Relaxed structures: TaRuSi

Films of TaRuSi with (010) faces were cut to different thicknesses. Each has the bulk's composition, and bare surfaces. Indices refer to the conventional cell of the ordered crystal (Pnma). The in-plane lattice was held at the bulk's, and all atoms relaxed.

The (010) surface of TaRuSi (Pnma), 3.8 Å film, relaxed in r2SCAN:
12
Lattice="7.2414 0 0 0 6.2964 0 0 0 14.9168" pbc="T T F"
Si 0.667 1.712 6.125
Si 2.954 4.86 6.125
Ru 3.244 1.081 6.628
Ru 0.377 4.229 6.628
Ta 5.846 0.163 7.011
Ta 5.016 3.312 7.011
Ta 2.225 2.985 7.906
Ta 1.396 6.133 7.906
Ru 6.865 2.068 8.288
Ru 3.997 5.216 8.288
Si 4.288 1.436 8.792
Si 6.574 4.584 8.792

The (010) surface of TaRuSi (Pnma), 3.8 Å film, relaxed in PBEsol:
12
Lattice="7.2232 0 0 0 6.2588 0 0 0 14.9168" pbc="T T F"
Si 0.719 1.704 6.119
Si 2.892 4.833 6.119
Ru 3.225 1.08 6.653
Ru 0.387 4.209 6.653
Ta 5.845 0.161 6.982
Ta 4.99 3.29 6.982
Ta 2.233 2.969 7.935
Ta 1.378 6.098 7.935
Ru 6.836 2.049 8.264
Ru 3.998 5.179 8.264
Si 4.331 1.426 8.798
Si 6.504 4.555 8.798

The (010) surface of TaRuSi (Pnma), 5.8 Å film, relaxed in r2SCAN:
18
Lattice="7.2414 0 0 0 6.2964 0 0 0 16.8336" pbc="T T F"
Ru 3.237 0.912 6.439
Ru 0.384 4.06 6.439
Si 0.924 1.71 6.452
Si 2.696 4.858 6.452
Ta 5.987 0.161 6.78
Ta 4.876 3.309 6.78
Si 4.238 1.413 8.417
Ru 6.639 2.178 8.417
Ta 2.188 3.104 8.417
Si 6.624 4.561 8.417
Ru 4.223 5.327 8.417
Ta 1.433 6.253 8.417
Ta 5.987 0.161 10.054
Ta 4.876 3.309 10.054
Ru 3.237 0.912 10.395
Si 0.924 1.71 10.381
Ru 0.384 4.06 10.395
Si 2.696 4.858 10.381

The (010) surface of TaRuSi (Pnma), 5.8 Å film, relaxed in PBEsol:
18
Lattice="7.2232 0 0 0 6.2588 0 0 0 16.8336" pbc="T T F"
Ru 3.229 0.92 6.443
Si 0.928 1.701 6.445
Ru 0.382 4.049 6.443
Si 2.684 4.831 6.445
Ta 5.971 0.15 6.777
Ta 4.864 3.279 6.777
Si 4.239 1.403 8.417
Ru 6.639 2.157 8.417
Ta 2.18 3.086 8.417
Si 6.595 4.533 8.417
Ru 4.196 5.287 8.417
Ta 1.432 6.215 8.417
Ta 5.971 0.15 10.057
Ta 4.864 3.279 10.057
Ru 3.229 0.92 10.39
Si 0.928 1.701 10.388
Ru 0.382 4.049 10.39
Si 2.684 4.831 10.388

The (010) surface of TaRuSi (Pnma), 7.7 Å film, relaxed in r2SCAN:
24
Lattice="7.2414 0 0 0 6.2964 0 0 0 18.7504" pbc="T T F"
Si 0.982 1.758 6.419
Si 2.638 4.907 6.419
Ru 3.281 0.961 6.472
Ru 0.34 4.109 6.472
Ta 6.02 0.162 6.795
Ta 4.842 3.31 6.795
Ru 6.698 2.204 8.326
Ru 4.165 5.352 8.326
Ta 2.251 3.068 8.421
Ta 1.37 6.216 8.421
Si 4.357 1.435 8.5
Si 6.505 4.583 8.5
Ta 5.872 0.08 10.33
Si 0.736 1.714 10.251
Ta 4.99 3.229 10.33
Si 2.885 4.862 10.251
Ru 3.077 0.944 10.425
Ru 0.544 4.092 10.425
Ta 2.399 2.987 11.955
Ta 1.221 6.135 11.955
Si 4.603 1.39 12.331
Ru 6.902 2.187 12.278
Si 6.259 4.538 12.331
Ru 3.961 5.335 12.278

The (010) surface of TaRuSi (Pnma), 7.7 Å film, relaxed in PBEsol:
24
Lattice="7.2232 0 0 0 6.2588 0 0 0 18.7504" pbc="T T F"
Si 1.004 1.755 6.405
Si 2.608 4.885 6.405
Ru 3.284 0.963 6.487
Ru 0.328 4.093 6.487
Ta 6.013 0.157 6.8
Ta 4.822 3.287 6.8
Ru 6.692 2.181 8.314
Ru 4.143 5.31 8.314
Ta 2.248 3.046 8.418
Ta 1.364 6.176 8.418
Si 4.357 1.424 8.513
Si 6.478 4.553 8.513
Si 0.745 1.705 10.237
Si 2.866 4.835 10.237
Ta 5.86 0.083 10.332
Ta 4.975 3.212 10.332
Ru 3.08 0.949 10.436
Ru 0.531 4.078 10.436
Ta 2.402 2.972 11.95
Ta 1.21 6.102 11.95
Si 4.616 1.374 12.346
Ru 6.895 2.166 12.263
Si 6.219 4.503 12.346
Ru 3.939 5.296 12.263
